Tetragonal Fe2Ni9Si from first principles

Fe2Ni9Si was derived from Fe2Ni9Ge (P4/mmm) by replacing Ge by Si.

The DFT code relaxed the cell in r2SCAN, with the DFT code's soft PAW datasets, plane waves to 500 eV, Gaussian smearing of 0.1 eV. A copy was also relaxed with the hybrid HSE06, PBEsol and the machine-learned potential MACE-MPA-0.

Computing times, on virtual CPUs of a shared AMD EPYC server
Method | k-points | One run
r2SCAN | 9×9×3 | 2 min on 1 CPU
PBEsol | 9×9×3 | 74 s on 1 CPU
r2SCAN+rVV10 | 9×9×3 | 63 s on 1 CPU
HSE06 | 9×9×3 | 70 s on 16 CPUs
MACE-MPA-0 | n/a | under 1 s on 1 CPU
PBEsol+DMFT (w2dynamics) | 10×10×4 | not given
One run is the wall time to compute the 12-atom cell from scratch, at fixed geometry with those k-points, plus any analysis of its bands, orbitals and charges, which differs between methods. DMFT's k-points and times are for primitive cells, which can have fewer atoms, and one run covers its bands and all the iterations of its loop.

r2SCAN tends to overstate a metal's moments. HSE06 tends to make a metal's bands too wide and its moments too large, so a GGA is often nearer to measurement. The density of states is a broadened average over interpolated bands, and can be 20% or more from the value at the Fermi level itself. Bulk Fe2Ni9Si was computed with parallel spins. At its relaxed geometry under PBEsol, the lower of two antiparallel starts ends within 15 meV per magnetic atom, so the true order is left open.

The crystal is tetragonal (P4/mmm). Its primitive cell in extended XYZ format, in Å:
12
Lattice="3.5008 0 0 0 3.5008 0 0 0 10.4902" pbc="T T T"
Fe 0 0 3.488
Fe 0 0 7.002
Ni 1.75 1.75 0
Ni 0 1.75 5.245
Ni 1.75 0 5.245
Ni 1.75 1.75 3.477
Ni 1.75 1.75 7.013
Ni 0 1.75 1.718
Ni 0 1.75 8.772
Ni 1.75 0 1.718
Ni 1.75 0 8.772
Si 0 0 0

Property | r2SCAN | HSE06 | PBEsol | MACE-MPA-0
Formation energy (eV/atom) | −0.219 | −0.309 | −0.215 | −0.199
Spin moment per atom (μB) | 0.95 | 1.16 | 0.83 | n/a
Volume per atom (Å³) | 10.71 | 11.06 | 10.54 | 11.04
Bulk modulus (GPa) | 221 | n/a | 228 | 209
Density of states within 0.4 eV of E_F (states/eV per atom) | 0.58 | 0.23 | 0.83 | n/a
Shear modulus (GPa) | 111 | n/a | 106 | 96

It has no band gap in r2SCAN, and the states at the Fermi level are mainly Ni d. It has none in HSE06 either. Dynamical mean-field theory (PBEsol+DMFT in w2dynamics; U = 6.6 eV and J = 0.82 eV on Fe d; U = 8.5 eV and J = 0.93 eV on Ni d) describes the paramagnet at 600 K. Such results depend on U and J. The paramagnet is a bad metal, in which d electrons of Fe scatter too strongly to form quasiparticles, so it has no mass enhancement. It has unscreened d moments of up to 2.6 μB.

At 0 K, PBEsol finds no imaginary vibration at the zone centre.